Relaxed structures: GeSi2C2Sn

In GeSi2C2Sn, every Si atom was replaced by Nb, Mo, Hf or Ta. Each began in the structure of GeSi2C2Sn, and the atoms and the lattice relaxed within its symmetry.

GeSi2C2Sn (I-4m2), relaxed in PBEsol:
{"group": "I-4m2", "cell": {"a": 3.473, "c": 15.225}, "sites": [["C", "4e", 0, 0, 0.1631], ["Ge", "2b", 0, 0, 0.5], ["Si", "4f", 0, 0.5, 0.0999], ["Sn", "2d", 0, 0.5, 0.75]]}

GeNb2C2Sn (I-4m2), unstable to distortion according to a learned potential, relaxed in HSE06:
{"group": "I-4m2", "cell": {"a": 3.301, "c": 19.142}, "sites": [["C", "4e", 0, 0, 0.1773], ["Ge", "2b", 0, 0, 0.5], ["Nb", "4f", 0, 0.5, 0.1154], ["Sn", "2d", 0, 0.5, 0.75]]}

GeMo2C2Sn (I-4m2), unstable to distortion according to a learned potential, relaxed in HSE06:
{"group": "I-4m2", "cell": {"a": 3.475, "c": 16.498}, "sites": [["C", "4e", 0, 0, 0.1671], ["Ge", "2b", 0, 0, 0.5], ["Mo", "4f", 0, 0.5, 0.1105], ["Sn", "2d", 0, 0.5, 0.75]]}

GeHf2C2Sn (I-4m2), unstable to distortion according to a learned potential, relaxed in HSE06:
{"group": "I-4m2", "cell": {"a": 3.455, "c": 19.083}, "sites": [["C", "4e", 0, 0, 0.1811], ["Ge", "2b", 0, 0, 0.5], ["Hf", "4f", 0, 0.5, 0.1156], ["Sn", "2d", 0, 0.5, 0.75]]}

GeTa2C2Sn (I-4m2), unstable to distortion according to a learned potential, relaxed in PBEsol:
{"group": "I-4m2", "cell": {"a": 3.3, "c": 18.958}, "sites": [["C", "4e", 0, 0, 0.1764], ["Ge", "2b", 0, 0, 0.5], ["Sn", "2d", 0, 0.5, 0.75], ["Ta", "4f", 0, 0.5, 0.1142]]}

GeTa2C2Sn (I-4m2), unstable to distortion according to a learned potential, relaxed in HSE06:
{"group": "I-4m2", "cell": {"a": 3.321, "c": 18.935}, "sites": [["C", "4e", 0, 0, 0.1773], ["Ge", "2b", 0, 0, 0.5], ["Sn", "2d", 0, 0.5, 0.75], ["Ta", "4f", 0, 0.5, 0.1155]]}
